YAs3O8 (Cm)

This crystal was derived from LaBi3O8 (Cm; itself made from LaTaO4 by substitution) by replacing Bi by As, then replacing La by Y.

How was it computed?
The geometry is from PBEsol (VASP, 520 eV cutoff) under symmetry constraints. Single-point runs followed with the hybrid HSE06@PBE (GPAW). Values from the machine-learned potential MACE-MPA-0 follow a separate relaxation.

Computing times, on virtual CPUs of a shared AMD EPYC server
Method | k-points | One run
PBEsol (VASP) | 6×6×4 | not given
LAK (VASP) | 6×6×4 | not given
HSE06@PBE (GPAW) | 4×4×2 | 3.1 min on 4 CPUs
MACE-MPA-0 | n/a | under 1 s on 1 CPU
One run is the wall time to compute the 12-atom cell from scratch, at fixed geometry with those k-points, plus any analysis of its bands, orbitals and charges, which differs between methods.

A machine-learned potential finds that this structure, once disturbed, distorts and gains at least 62 meV per atom.

Where are the atoms?
{"space_group": "Cm (No. 8)", "abc_angstrom": [13.558, 3.73, 5.208], "angles": [90, 91.99, 90], "sites": [["O", "2a", 0.0965, 0, 0.2516], ["O", "2a", 0.9024, 0, 0.72], ["O", "2a", 0.5341, 0, 0.9337], ["O", "2a", 0.4731, 0, 0.4435], ["O", "2a", 0.3011, 0, 0.5429], ["O", "2a", 0.6982, 0, 0.1018], ["O", "2a", 0.3318, 0, 0.0249], ["O", "2a", 0.6748, 0, 0.5666], ["Y", "2a", 0.1749, 0, 0.85], ["As", "2a", 0.8138, 0, 0.3663], ["As", "2a", 0.4136, 0, 0.7736], ["As", "2a", 0.5857, 0, 0.2919]]}

What does the calculation predict?
Method | Band gap (eV) | Formation energy (eV/atom) | Volume per atom (Å³) | Bulk modulus (GPa)
PBEsol | 1.26 | −1.661 | 10.97 | n/a
HSE06@PBE | 2.50 | n/a | n/a | n/a
MACE-MPA-0 | n/a | −1.692 | 11.55 | 71

In PBEsol the gap is indirect; the valence edge is mainly O p; the conduction edge is mainly O p and As s.

What is known of its stability?
At 0 K, MACE-MPA-0 finds no imaginary vibration in a supercell of 24 atoms.